Relaxed structures: MgGeO3

In MgGeO3, one Mg atom in 6 was replaced by Be, Y or Lu. All runs used one cell of 30 atoms, in which the atoms and the lattice relaxed.

Be substituting for Mg in MgGeO3 (Cmcm), 1 in 6, relaxed in r2SCAN:
30
Lattice="4.1915 -4.6851 -0.0686 -4.1915 -4.6851 -0.0686 0 -0.1023 -7.0175" pbc="T T T"
Ge 1.396 -4.767 -7.051
O -2.795 -3.632 -6.703
O -0.068 -3.644 -6.723
O 2.861 -3.644 -6.723
Mg -0.088 -7.085 -5.487
O 1.396 -5.598 -5.351
Mg -1.311 -2.4 -5.419
O -1.479 -5.619 -5.346
O 0.08 -0.934 -5.277
Be -2.795 -6.272 -4.846
O -2.795 -3.554 -4.042
O -0.016 -3.539 -4.05
O 2.808 -3.539 -4.05
Ge 1.396 -4.726 -3.653
Ge -0.041 -9.364 -3.597
Ge -1.358 -4.679 -3.528
O -2.795 -5.979 -3.257
O -0.012 -5.936 -3.14
O 2.805 -5.936 -3.14
O 0.026 -8.612 -1.915
Mg -1.394 -7.186 -1.76
Mg 1.396 -7.085 -1.827
O -1.425 -3.927 -1.846
O 1.396 -3.946 -1.839
Mg -0.005 -2.501 -1.692
O -2.795 -5.938 -0.628
O -0.007 -5.965 -0.484
O 2.8 -5.965 -0.484
Ge -1.416 -4.748 -0.119
Ge 0.018 -0.063 -0.05

Be substituting for Mg in MgGeO3 (Cmcm), 1 in 6, relaxed in PBEsol:
30
Lattice="4.2067 -4.694 -0.0682 -4.2067 -4.694 -0.0682 0 -0.1018 -7.0253" pbc="T T T"
Ge 1.401 -4.771 -7.057
O -2.805 -3.628 -6.714
O -0.071 -3.642 -6.728
O 2.874 -3.642 -6.728
Mg -0.085 -7.092 -5.494
O 1.401 -5.611 -5.354
Mg -1.319 -2.398 -5.426
O -1.487 -5.63 -5.345
O 0.083 -0.936 -5.276
Be -2.805 -6.305 -4.848
O -2.805 -3.552 -4.046
O -0.011 -3.533 -4.049
O 2.814 -3.533 -4.049
Ge 1.401 -4.736 -3.652
Ge -0.041 -9.383 -3.607
Ge -1.363 -4.689 -3.539
O -2.805 -6.002 -3.255
O -0.012 -5.955 -3.146
O 2.815 -5.955 -3.146
O 0.027 -8.626 -1.918
Mg -1.399 -7.199 -1.781
Mg 1.401 -7.103 -1.82
O 1.401 -3.952 -1.839
O -1.431 -3.932 -1.85
Mg -0.005 -2.504 -1.713
O -2.805 -5.958 -0.62
O -0.007 -5.983 -0.478
O 2.809 -5.983 -0.478
Ge -1.422 -4.757 -0.119
Ge 0.018 -0.063 -0.051

Y substituting for Mg in MgGeO3 (Cmcm), 1 in 6, relaxed in r2SCAN:
{"group": "Amm2", "cell": {"a": 7.021, "b": 8.671, "c": 9.479}, "sites": [["Ge", "4c", 0.24, 0, 0.3408], ["Ge", "8f", 0.2484, 0.1668, 0.8311], ["Mg", "2a", 0, 0, 0.6013], ["Mg", "4d", 0, 0.1695, 0.096], ["Mg", "4e", 0.5, 0.159, 0.5679], ["O", "2a", 0, 0, 0.248], ["O", "2b", 0.5, 0, 0.4118], ["O", "4c", 0.1943, 0, 0.9623], ["O", "4c", 0.3079, 0, 0.7022], ["O", "4d", 0, 0.1655, 0.7511], ["O", "4e", 0.5, 0.1725, 0.9114], ["O", "8f", 0.1896, 0.1701, 0.4642], ["O", "8f", 0.3046, 0.1726, 0.2021], ["Y", "2b", 0.5, 0, 0.0862]]}

Y substituting for Mg in MgGeO3 (Cmcm), 1 in 6, relaxed in PBEsol:
{"group": "Amm2", "cell": {"a": 7.031, "b": 8.694, "c": 9.497}, "sites": [["Ge", "4c", 0.2405, 0, 0.3401], ["Ge", "8f", 0.2484, 0.1668, 0.8312], ["Mg", "2a", 0, 0, 0.6007], ["Mg", "4d", 0, 0.169, 0.0959], ["Mg", "4e", 0.5, 0.1589, 0.5676], ["O", "2a", 0, 0, 0.2478], ["O", "2b", 0.5, 0, 0.4115], ["O", "4c", 0.1946, 0, 0.9636], ["O", "4c", 0.3078, 0, 0.7015], ["O", "4d", 0, 0.1659, 0.7506], ["O", "4e", 0.5, 0.1722, 0.9123], ["O", "8f", 0.1905, 0.1692, 0.465], ["O", "8f", 0.3044, 0.171, 0.2015], ["Y", "2b", 0.5, 0, 0.086]]}

Lu substituting for Mg in MgGeO3 (Cmcm), 1 in 6, relaxed in r2SCAN:
{"group": "Amm2", "cell": {"a": 7.006, "b": 8.647, "c": 9.455}, "sites": [["Ge", "4c", 0.2419, 0, 0.3393], ["Ge", "8f", 0.2484, 0.1672, 0.8313], ["Lu", "2b", 0.5, 0, 0.0838], ["Mg", "2a", 0, 0, 0.5993], ["Mg", "4d", 0, 0.1684, 0.0954], ["Mg", "4e", 0.5, 0.1594, 0.5686], ["O", "2a", 0, 0, 0.2486], ["O", "2b", 0.5, 0, 0.4129], ["O", "4c", 0.1948, 0, 0.9637], ["O", "4c", 0.3086, 0, 0.7023], ["O", "4d", 0, 0.1661, 0.7503], ["O", "4e", 0.5, 0.1713, 0.9132], ["O", "8f", 0.19, 0.1687, 0.4641], ["O", "8f", 0.3062, 0.169, 0.2021]]}

Lu substituting for Mg in MgGeO3 (Cmcm), 1 in 6, relaxed in PBEsol:
{"group": "Amm2", "cell": {"a": 7.016, "b": 8.671, "c": 9.475}, "sites": [["Ge", "4c", 0.2422, 0, 0.3389], ["Ge", "8f", 0.2485, 0.1672, 0.8314], ["Lu", "2b", 0.5, 0, 0.0838], ["Mg", "2a", 0, 0, 0.5991], ["Mg", "4d", 0, 0.1682, 0.0954], ["Mg", "4e", 0.5, 0.1595, 0.5685], ["O", "2a", 0, 0, 0.2482], ["O", "2b", 0.5, 0, 0.4128], ["O", "4c", 0.1953, 0, 0.9649], ["O", "4c", 0.3082, 0, 0.7015], ["O", "4d", 0, 0.1663, 0.7499], ["O", "4e", 0.5, 0.1709, 0.9139], ["O", "8f", 0.1907, 0.1683, 0.4649], ["O", "8f", 0.3061, 0.1683, 0.2012]]}
